Relaxed structures: AlN

Hydrostatic pressure was applied to AlN. The atoms and the lattice relaxed at each pressure.

AlN (P63mc), at 2 GPa, relaxed in PBEsol (Quantum ESPRESSO):
{"group": "P6_3mc", "cell": {"a": 3.103, "c": 4.964}, "sites": [["Al", "2b", "1/3", "2/3", 0.9989], ["N", "2b", "1/3", "2/3", 0.3811]]}

AlN (P63mc), at 2 GPa, relaxed in PBE (VASP):
{"group": "P6_3mc", "cell": {"a": 3.118, "c": 4.996}, "sites": [["Al", "2b", "1/3", "2/3", 0.9991], ["N", "2b", "1/3", "2/3", 0.3809]]}

AlN (P63mc), at 4 GPa, relaxed in PBEsol (Quantum ESPRESSO):
{"group": "P6_3mc", "cell": {"a": 3.094, "c": 4.946}, "sites": [["Al", "2b", "1/3", "2/3", 0.9988], ["N", "2b", "1/3", "2/3", 0.3812]]}

AlN (P63mc), at 4 GPa, relaxed in PBE (VASP):
{"group": "P6_3mc", "cell": {"a": 3.109, "c": 4.978}, "sites": [["Al", "2b", "1/3", "2/3", 0.9991], ["N", "2b", "1/3", "2/3", 0.3809]]}

AlN (P63mc), at 8 GPa, relaxed in PBEsol (Quantum ESPRESSO):
{"group": "P6_3mc", "cell": {"a": 3.077, "c": 4.912}, "sites": [["Al", "2b", "1/3", "2/3", 0.9986], ["N", "2b", "1/3", "2/3", 0.3814]]}

AlN (P63mc), at 8 GPa, relaxed in PBE (VASP):
{"group": "P6_3mc", "cell": {"a": 3.091, "c": 4.943}, "sites": [["Al", "2b", "1/3", "2/3", 0.9989], ["N", "2b", "1/3", "2/3", 0.3811]]}

AlN (P63mc), at 8 GPa, relaxed in revTPSS (VASP):
{"group": "P6_3mc", "cell": {"a": 3.082, "c": 4.924}, "sites": [["Al", "2b", "1/3", "2/3", 0.9988], ["N", "2b", "1/3", "2/3", 0.3812]]}
